Crystal record: Y3NiO6 (Cmc21)

The starting structure is that of Y3AlO6 (Cmc21), with Al replaced by Ni.

Method
VASP relaxed the atoms and the lattice in PBE+U, with PBE PAW potentials (O, Ni_pv, Y_sv), a 520 eV cutoff, Gaussian smearing of 0.05 eV, U = 6.2 eV on Ni d and 3×3×4 k-points along the computed cell's own vectors. r2SCAN was run once at that geometry, with no U, from the same starting spins. The spins are collinear and spin–orbit coupling is left out, so no moment has an orbital part. An atom's moment is the part within a sphere round it, so the atoms' moments needn't add up to the cell's. In a test, such moments on V to Ni lay typically 0.2 to 0.4 μB from measured ordered moments. In a test, a search of spin orders like the one below ended with antiparallel spins for three in four known antiferromagnets, and with parallel ones for seven in eight ferromagnets.

Computing times, on virtual CPUs of a shared server
Method | k-points | Work | Runs | Total CPU time
PBE+U (VASP) | 3×3×4 | 1 cell of 20 atoms, relaxed | 6 | 2 h
r2SCAN (VASP) | 3×3×4 | 1 cell of 20 atoms, fixed geometry | 1 | 35 min
A total includes any relaxation, mostly from another method's geometry, and further runs for band edges, spin states, other properties or references, whose cells and meshes can differ.

The PBE+U formation energy is against the pure elements, each relaxed by the same method but with no U on Ni. It includes the fitted corrections of Wang et al. (2021) that the Materials Project uses: −0.687 eV for each O and −2.541 eV for each Ni. In a test on known compounds, such values lay typically 0.05 eV per atom from measured enthalpies, and over 0.18 in one case of ten. It doesn't show whether the crystal is stable against other compounds.

Structure
The crystal is orthorhombic, Cmc21 (No. 36), with a = 8.882 Å, b = 11.138 Å, c = 5.426 Å. These and the sites are of the conventional cell, and the computed one has 20 atoms.

Element | Site | Position | Spin moment in PBE+U (μB) | Spin moment in r2SCAN (μB)
O | 8b | 0.3397, 0.0160, 0.1952 | 0.01 | 0.01
O | 8b | 0.1571, 0.2633, 0.1798 | 0.19 | 0.22
O | 4a | 0, 0.0410, 0.1497 | 0.22 | 0.25
O | 4a | 0, 0.2139, 0.6610 | 0.16 | 0.19
Ni | 4a | 0, 0.1931, 0.9999 | 2.04 | 1.88
Y | 8b | 0.1940, 0.1059, 0.4671 | 0.01 | 0.01
Y | 4a | 0, 0.3978, 0.4215 | 0.01 | 0.00

Results
Net spin moment of the 20-atom cell: PBE+U gives 6.00 μB, r2SCAN gives 5.99 μB
Formation energy: PBE+U gives −3.221 eV/atom
Volume: PBE+U gives 13.42 Å³ per atom

In PBE+U the state given has parallel spins, and a gap at the computed k-points. Its spins started with sizes of 3 μB on Ni. The crystal was first relaxed from a start with parallel spins, and one other pattern of signs was then tried at that geometry. The first state is the one given. The other had antiparallel spins that cancel, and lay 8 meV per atom of Ni above it. So small a difference leaves the true order open. The relaxation kept the symmetry of the atoms and their starting spins. Any distortions of under 0.02 Å were then averaged out.